Relaxed structures: Ir4Co5

In Ir4Co5, a fraction x of the Co atoms was replaced by Ru. Every composition used one cell of 9 atoms with 5 of these sites, and the atoms and the lattice relaxed.

Ir4Co5 (I4/mmm), spin-polarized, relaxed in PBEsol:
{"group": "I4/mmm", "cell": {"a": 7.75, "c": 3.61}, "sites": [["Co", "2a", 0, 0, 0], ["Co", "8i", 0, 0.3369, 0], ["Ir", "8h", 0.166, 0.166, 0.5]]}
